Relaxed structures: Ru3Co

In Ru3Co, every Co atom was replaced by Ni, Cu, Rh or Ir. Each began in the structure of Ru3Co, and the atoms and the lattice relaxed within its symmetry.

Ru3Co (Pmm2), spin-polarized, relaxed in r2SCAN (VASP):
{"group": "Pmm2", "cell": {"a": 2.683, "b": 4.185, "c": 4.592}, "sites": [["Co", "1a", 0, 0, 0.8326], ["Ru", "1b", 0, 0.5, 0.1582], ["Ru", "1c", 0.5, 0, 0.3344], ["Ru", "1d", 0.5, 0.5, 0.6748]]}

Ru3Ni (Pmm2), relaxed in PBEsol (VASP):
{"group": "Pmm2", "cell": {"a": 2.677, "b": 4.163, "c": 4.552}, "sites": [["Ni", "1a", 0, 0, 0.8331], ["Ru", "1b", 0, 0.5, 0.1578], ["Ru", "1c", 0.5, 0, 0.3345], ["Ru", "1d", 0.5, 0.5, 0.6747]]}

Ru3Cu (Pmm2), relaxed in r2SCAN (VASP):
{"group": "Pmm2", "cell": {"a": 2.702, "b": 4.226, "c": 4.622}, "sites": [["Cu", "1a", 0, 0, 0.8361], ["Ru", "1b", 0, 0.5, 0.1547], ["Ru", "1c", 0.5, 0, 0.3412], ["Ru", "1d", 0.5, 0.5, 0.668]]}

Ru3Cu (Pmm2), relaxed in LDA (SIESTA):
{"group": "Pmm2", "cell": {"a": 2.671, "b": 4.181, "c": 4.564}, "sites": [["Cu", "1a", 0, 0, 0.8357], ["Ru", "1b", 0, 0.5, 0.156], ["Ru", "1c", 0.5, 0, 0.3398], ["Ru", "1d", 0.5, 0.5, 0.6685]]}

Ru3Rh (Pmm2), relaxed in r2SCAN (VASP):
{"group": "Pmm2", "cell": {"a": 2.706, "b": 4.282, "c": 4.692}, "sites": [["Rh", "1a", 0, 0, 0.8335], ["Ru", "1b", 0, 0.5, 0.1666], ["Ru", "1c", 0.5, 0, 0.3345], ["Ru", "1d", 0.5, 0.5, 0.6654]]}

Ru3Ir (Pmm2), relaxed in r2SCAN (VASP):
{"group": "Pmm2", "cell": {"a": 2.716, "b": 4.293, "c": 4.709}, "sites": [["Ir", "1a", 0, 0, 0.8333], ["Ru", "1b", 0, 0.5, 0.1685], ["Ru", "1c", 0.5, 0, 0.3335], ["Ru", "1d", 0.5, 0.5, 0.6647]]}

Ru3Rh (Pmm2), held on the lattice of Ru3Co, relaxed in r2SCAN (VASP):
{"group": "Pmm2", "cell": {"a": 2.683, "b": 4.185, "c": 4.592}, "sites": [["Rh", "1a", 0, 0, 0.8329], ["Ru", "1b", 0, 0.5, 0.1669], ["Ru", "1c", 0.5, 0, 0.3338], ["Ru", "1d", 0.5, 0.5, 0.6664]]}

Ru3Rh (Pmm2), held on the lattice of Ru3Co, relaxed in PBEsol (VASP):
{"group": "Pmm2", "cell": {"a": 2.658, "b": 4.149, "c": 4.559}, "sites": [["Rh", "1a", 0, 0, 0.833], ["Ru", "1b", 0, 0.5, 0.1669], ["Ru", "1c", 0.5, 0, 0.3337], ["Ru", "1d", 0.5, 0.5, 0.6664]]}

Ru3Rh (Pmm2), held on the lattice of Ru3Co, relaxed in LDA (SIESTA):
{"group": "Pmm2", "cell": {"a": 2.644, "b": 4.131, "c": 4.539}, "sites": [["Rh", "1a", 0, 0, 0.833], ["Ru", "1b", 0, 0.5, 0.1668], ["Ru", "1c", 0.5, 0, 0.3337], ["Ru", "1d", 0.5, 0.5, 0.6664]]}
